Ta4IrZn3 (Pmmm)

Ta4IrZn3 was modelled from Hf4IrZn3 (Pmmm) by replacing Hf by Ta.

We optimised the atoms and lattice with plane-wave PBEsol in our DFT code, keeping the symmetry. For comparison we relaxed it with the hybrid HSE06 (our DFT code), the machine-learned potential PET-MAD-S 1.6 and the hybrid HISS (our DFT code).

Computing times, on virtual CPUs of a shared AMD EPYC server
Method | k-points | One run
PBEsol (our DFT code) | 11×8×4 | 51 s on 1 CPU
OFR2 (VASP) | 11×8×4 | not given
r2SCAN (our DFT code) | 11×8×4 | 57 s on 1 CPU
HISS (our DFT code) | 9×7×3 | 83 s on 4 CPUs
HSE06 (our DFT code) | 9×7×3 | 83 s on 4 CPUs
PET-MAD-S 1.6 | n/a | under 1 s on 1 CPU
One run is the wall time to compute the 8-atom cell from scratch, at fixed geometry with those k-points, plus any analysis of its bands, orbitals and charges, which differs between methods.

The cell's proportions changed by 34% as it relaxed. HSE06 tends to make a metal's bands too wide and its moments too large, so a GGA is often nearer to measurement. HISS tends to make a metal's bands too wide and its moments too large, so a GGA is often nearer to measurement. HISS is a doubly range-separated hybrid on PBE, with exact exchange only at middle range. The density of states is a broadened average over interpolated bands, and can be 20% or more from the value at the Fermi level itself.

data_Ta4IrZn3
_symmetry_space_group_name_H-M 'Pmmm'
_symmetry_Int_Tables_number 47
_cell_length_a 3.95
_cell_length_b 3.951
_cell_length_c 7.952
_cell_angle_alpha 90
_cell_angle_beta 90
_cell_angle_gamma 90
loop_
_atom_site_label
_atom_site_fract_x
_atom_site_fract_y
_atom_site_fract_z
Zn1 0.5 0.5 0.5
Zn2 0 0.5 0.2473
Ta1 0 0 0
Ta2 0 0 0.5
Ta3 0.5 0 0.2462
Ir1 0.5 0.5 0

Property | PBEsol | HSE06 | PET-MAD-S 1.6 | HISS
Formation energy (eV/atom) | −0.143 | −0.178 | −0.191 | n/a
Volume per atom (Å³) | 15.51 | 15.89 | 15.74 | 15.77
Bulk modulus (GPa) | 199 | 191 | 179 | 200
Density of states at E_F (states/eV per atom) | 0.51 | 0.36 | n/a | 0.33
Shear modulus (GPa) | 75 | 79 | 58 | 86
Debye temperature from elasticity (K) | 301 | 310 | 265 | 322
Highest phonon at Γ (cm⁻¹) | 228 | 227 | 222 | n/a

It has no band gap in PBEsol, and the states at the Fermi level are mainly Ta d. It has none in HISS or HSE06 either.

At 0 K, PBEsol finds no imaginary vibration at the zone centre.